HgMn6Se7 (I-4m2)

HgMn6Se7 was derived from HgZn6Te7 (I-4m2; itself made from ZnTe by substitution) by replacing Zn by Mn, then replacing Te by Se.

How was it computed?
The geometry is from r2SCAN (VASP, 500 eV cutoff) under symmetry constraints. Values from PBEsol (VASP) and the machine-learned potential MACE-MPA-0 follow a separate relaxation.

Computing times, on virtual CPUs of a shared Intel Xeon server
Method | k-points | One run
r2SCAN (VASP) | 8×8×8 | not given
PBEsol (VASP) | 8×8×8 | not given
LAK (VASP) | 8×8×8 | not given
MS1 (VASP) | 8×8×8 | not given
MACE-MPA-0 | n/a | under 1 s on 1 CPU
PBEsol+DMFT (w2dynamics) | 8×8×8 | 32 min on 16 CPUs
One run is the wall time to compute the 14-atom cell from scratch, at fixed geometry with those k-points, plus any analysis of its bands, orbitals and charges, which differs between methods. DMFT's k-points and times are for primitive cells, which can have fewer atoms, and one run covers its bands and all the iterations of its loop.

Spin-orbit coupling is left out of the properties listed below, though the crystal holds Hg. The formation energy's elemental references include antiferromagnetic fcc Mn. The density of states is a broadened average over interpolated bands, and can be 20% or more from the value at the Fermi level itself. The spins were started parallel, and another order may lie lower.

Where are the atoms?
data_HgMn6Se7
_symmetry_space_group_name_H-M 'I-4m2'
_symmetry_Int_Tables_number 119
_cell_length_a 4.22
_cell_length_b 4.22
_cell_length_c 41.542
_cell_angle_alpha 90
_cell_angle_beta 90
_cell_angle_gamma 90
loop_
_atom_site_label
_atom_site_fract_x
_atom_site_fract_y
_atom_site_fract_z
Mn1 0 0 0.2147
Mn2 0 0 0.3559
Mn3 0 0 0.0739
Se1 0 0.5 0.25
Se2 0.5 0 0.1794
Se3 0 0.5 0.109
Se4 0.5 0 0.0396
Hg1 0 0 0.5

What does the calculation predict?
Property | r2SCAN | PBEsol | MACE-MPA-0
Band gap (eV) | 0.51 | 0.00 | n/a
Formation energy (eV/atom) | −0.799 | −0.182 | −0.385
Spin moment per atom (μB) | 2.14 | 2.10 | n/a
Volume per atom (Å³) | 26.42 | 25.13 | 27.28
Bulk modulus (GPa) | n/a | n/a | 40
Density of states within 0.4 eV of E_F (states/eV per atom) | n/a | 0.43 | n/a

In r2SCAN the valence edge is mainly Se p and Mn d; the conduction edge is mainly Se s and Mn s. Dynamical mean-field theory (PBEsol+DMFT in w2dynamics; U = 6 eV and J = 0.76 eV on Mn d; a static U of 3 eV on Se p) describes the paramagnet at 600 K. Such results depend on U and J, and a gap is typically 0.6 eV off. The paramagnet is an insulator, whose gap is set by a wide band with few states. It has a gap of about 1.3 eV and unscreened d moments of up to 4.8 μB.

What is known of its stability?
At 0 K, MACE-MPA-0 finds no imaginary vibration in a supercell of 56 atoms.